Relaxed structures: InGaS2

A uniaxial stress strained InGaS2 along [0001]. Positive strain is tensile. Indices refer to the conventional cell of the ordered crystal (P-6m2). The atoms and the rest of the lattice relaxed, so that the only stress is the imposed one.

InGaS2 (P-6m2), -1.2% uniaxial strain along [0001], relaxed in PBE+D3(BJ) (VASP):
{"group": "P-6m2", "cell": {"a": 3.733, "c": 15.53}, "sites": [["Ga", "2g", 0, 0, 0.0788], ["In", "2i", "2/3", "1/3", 0.4105], ["S", "2h", "1/3", "2/3", 0.329], ["S", "2i", "2/3", "1/3", 0.1441]]}

InGaS2 (P-6m2), -2.4% uniaxial strain along [0001], relaxed in PBE+D3(BJ) (VASP):
{"group": "P-6m2", "cell": {"a": 3.74, "c": 15.341}, "sites": [["Ga", "2g", 0, 0, 0.0796], ["In", "2i", "2/3", "1/3", 0.4096], ["S", "2h", "1/3", "2/3", 0.3276], ["S", "2i", "2/3", "1/3", 0.1451]]}

InGaS2 (P-6m2), -3.6% uniaxial strain along [0001], relaxed in PBE+D3(BJ) (VASP):
{"group": "P-6m2", "cell": {"a": 3.747, "c": 15.152}, "sites": [["Ga", "2g", 0, 0, 0.0804], ["In", "2i", "2/3", "1/3", 0.4087], ["S", "2h", "1/3", "2/3", 0.3263], ["S", "2i", "2/3", "1/3", 0.1462]]}

InGaS2 (P-6m2), -3.6% uniaxial strain along [0001], other dimensions held, relaxed in PBE+D3(BJ) (VASP):
{"group": "P-6m2", "cell": {"a": 3.728, "c": 15.152}, "sites": [["Ga", "2g", 0, 0, 0.0803], ["In", "2i", "2/3", "1/3", 0.4088], ["S", "2h", "1/3", "2/3", 0.3258], ["S", "2i", "2/3", "1/3", 0.1466]]}
